Computed properties of AgAl5 (P-62m)

AgAl5 was modelled from AgZn5 (P-62m) by replacing Zn by Al.

r2SCAN: meta-GGA DFT, gave the structure
HSE06: hybrid DFT, relaxed for itself

Computing times, on virtual CPUs of a shared Intel Xeon server
Method | k-points | One run
r2SCAN | 9×9×9 | 52 s on 1 CPU
r2SCAN+SOC | 9×9×9 | 2.1 min on 1 CPU
HSE06 | 7×7×7 | 2.5 min on 2 CPUs
One run is the wall time to compute the 6-atom cell from scratch, at fixed geometry with those k-points, plus any analysis of its bands, orbitals and charges, which differs between methods.

A machine-learned potential finds that this structure, once disturbed, distorts and gains at least 39 meV per atom. The plasma energy is the unscreened one, from the bands' slopes on the Fermi surface, which was sampled on a fine grid of its own, and not on the k-mesh. It is not the plasmon's energy, which is shifted by transitions between bands. Among metals that have been measured, Drude fits to optical data mostly come within 10% of such values for simple and noble metals. They are up to about 40% lower for transition metals and their compounds, and lower still for strongly correlated ones. The mean over directions is a root mean square. The product ρλ of resistivity and mean free path follows from the Fermi surface alone, which was sampled on a fine grid of its own, and not on the k-mesh. It assumes one mean free path λ for all electrons, and gives neither ρ nor λ by itself. The smaller it is, the less resistivity a thin film's or wire's surfaces add. As a guide to real films it is rough: among metals that have been measured, fits to resistivity against thickness match it for some, and are larger for most, at times tenfold. The mean over directions is a harmonic one. HSE06 tends to make a metal's bands too wide and its moments too large, so a GGA is often nearer to measurement.

The crystal is hexagonal, P-62m (No. 189), with a = 4.905 Å, c = 4.730 Å. Its sites are Al 2c (1/3, 2/3, 0), 3g (0, 0.3346, 1/2); Ag 1a (0, 0, 0).

Property | r2SCAN | HSE06
Formation energy (eV/atom) | 0.088 | 0.083
Volume per atom (Å³) | 16.43 | 16.80
Drude plasma energy (mean over directions), in eV | 9.86 | n/a
Resistivity times mean free path, ρλ (mean over directions), in 10⁻¹⁶ Ω m² | 6.83 | n/a

It has no band gap in r2SCAN, and the states at the Fermi level are mainly Al p and Al s. It has none in HSE06 either. The machine-learned potential SevenNet-0 has no result, as it relaxes the parent to another structure.

In r2SCAN it is unstable against its elements.